Relaxed structures: TaPd9Ga2

In TaPd9Ga2, a fraction x of the Ga atoms was replaced by In. Every composition used one cell of 24 atoms with 4 of these sites, and the atoms and the lattice relaxed.

TaPd9Ga2 (I4/mmm), relaxed in r2SCAN:
{"group": "I4/mmm", "cell": {"a": 5.52, "c": 23.386}, "sites": [["Ga", "2a", 0, 0, 0], ["Ga", "2b", 0, 0, 0.5], ["Ga", "4e", 0, 0, 0.1665], ["Pd", "4c", 0, 0.5, 0], ["Pd", "8f", 0.25, 0.25, 0.25], ["Pd", "8g", 0, 0.5, 0.1671], ["Pd", "16m", 0.2489, 0.2489, 0.4159], ["Ta", "4e", 0, 0, 0.3368]]}

TaPd9Ga2 (I4/mmm), relaxed in PBEsol:
{"group": "I4/mmm", "cell": {"a": 5.486, "c": 23.238}, "sites": [["Ga", "2a", 0, 0, 0], ["Ga", "2b", 0, 0, 0.5], ["Ga", "4e", 0, 0, 0.1664], ["Pd", "4c", 0, 0.5, 0], ["Pd", "8f", 0.25, 0.25, 0.25], ["Pd", "8g", 0, 0.5, 0.167], ["Pd", "16m", 0.249, 0.249, 0.4161], ["Ta", "4e", 0, 0, 0.3364]]}

Ta2Pd18InGa3 (I4/mmm), relaxed in PBEsol:
{"group": "I4/mmm", "cell": {"a": 5.511, "c": 23.371}, "sites": [["Ga", "2b", 0, 0, 0.5], ["Ga", "4e", 0, 0, 0.1666], ["In", "2a", 0, 0, 0], ["Pd", "4c", 0, 0.5, 0], ["Pd", "8f", 0.25, 0.25, 0.25], ["Pd", "8g", 0, 0.5, 0.1679], ["Pd", "16m", 0.2469, 0.2469, 0.4142], ["Ta", "4e", 0, 0, 0.3351]]}

TaPd9InGa (I4/mmm), relaxed in PBEsol:
{"group": "I4/mmm", "cell": {"a": 5.543, "c": 23.361}, "sites": [["Ga", "2a", 0, 0, 0], ["Ga", "2b", 0, 0, 0.5], ["In", "4e", 0, 0, 0.1649], ["Pd", "4c", 0, 0.5, 0], ["Pd", "8f", 0.25, 0.25, 0.25], ["Pd", "8g", 0, 0.5, 0.1662], ["Pd", "16m", 0.2455, 0.2455, 0.418], ["Ta", "4e", 0, 0, 0.3368]]}

Ta2Pd18In3Ga (I4/mmm), relaxed in PBEsol:
{"group": "I4/mmm", "cell": {"a": 5.559, "c": 23.56}, "sites": [["Ga", "2a", 0, 0, 0], ["In", "2b", 0, 0, 0.5], ["In", "4e", 0, 0, 0.1666], ["Pd", "4c", 0, 0.5, 0], ["Pd", "8f", 0.25, 0.25, 0.25], ["Pd", "8g", 0, 0.5, 0.1672], ["Pd", "16m", 0.2482, 0.2482, 0.4157], ["Ta", "4e", 0, 0, 0.3366]]}

TaPd9In2 (I4/mmm), relaxed in PBEsol:
{"group": "I4/mmm", "cell": {"a": 5.584, "c": 23.663}, "sites": [["In", "2a", 0, 0, 0], ["In", "2b", 0, 0, 0.5], ["In", "4e", 0, 0, 0.1669], ["Pd", "4c", 0, 0.5, 0], ["Pd", "8f", 0.25, 0.25, 0.25], ["Pd", "8g", 0, 0.5, 0.168], ["Pd", "16m", 0.2458, 0.2458, 0.414], ["Ta", "4e", 0, 0, 0.3353]]}
